Computed properties of BaSrZrPbO6 (Pmm2)

This crystal was modelled from Ba2TiPbO6 (Pm; itself made from BaTiO3 by substitution) by replacing 50% of the Ba by Sr in an ordered pattern, then replacing Ti by Zr.

How was it computed?
The geometry is from PBE (420 eV cutoff) under symmetry constraints. Single-point runs followed with the hybrid HSE03. Values from the machine-learned potential SevenNet-0 follow a separate relaxation.

Computing times, on virtual CPUs of a shared Intel Xeon (Granite Rapids) server
Method | k-points | One run
PBE | 6×6×8 | 60 s on 1 CPU
r2SCAN | 6×6×8 | 2 min on 1 CPU
HSE03 | 3×3×4 | 2.6 min on 2 CPUs
SevenNet-0 | n/a | under 1 s on 1 CPU
One run is the wall time to compute the 10-atom cell from scratch, at fixed geometry with those k-points, plus any analysis of its bands, orbitals and charges, which differs between methods.

A machine-learned potential finds that this structure, once disturbed, distorts and gains at least 24 meV per atom. The HSE03 k-mesh misses a band edge, which was reached by a step of 0.58 eV along the PBE bands. Spin-orbit coupling is left out of the properties listed below, though the crystal holds Pb.

Where are the atoms?
The crystal is orthorhombic (Pmm2). Its primitive cell in POSCAR format:
BaSrZrPbO6
1.0
0 6.0111 0
5.9844 0 0
0 0 -4.2885
O Zr Sr Ba Pb
6 1 1 1 1
Direct
0.7524 0.7475 0.5276
0.4942 0 0.008
0.7524 0.2525 0.5276
0.236 0.2525 0.5276
0.9942 0.5 0.0134
0.236 0.7475 0.5276
0.9942 0.5 0.4934
0.9942 0 0.9388
0.4942 0.5 0.9915
0.4942 0 0.5024

Sr has 4 O at 2.74 Å; Zr has 6 O at 2.06 to 2.23 Å; Pb has 6 O at 2.12 to 2.17 Å.

What is known of its stability?
At 0 K, SevenNet-0 finds it unstable, with imaginary vibration at the zone centre (down to 99i cm⁻¹).

What does the calculation predict?
Band gap (eV): PBE gives 1.42, HSE03 gives 2.53
Formation energy (eV/atom): PBE gives −2.444, SevenNet-0 gives −2.469
Volume per atom (Å³): PBE gives 15.43, SevenNet-0 gives 15.66
Harmonic-mean electron mass (m_e): PBE gives 0.336

In PBE the gap is indirect.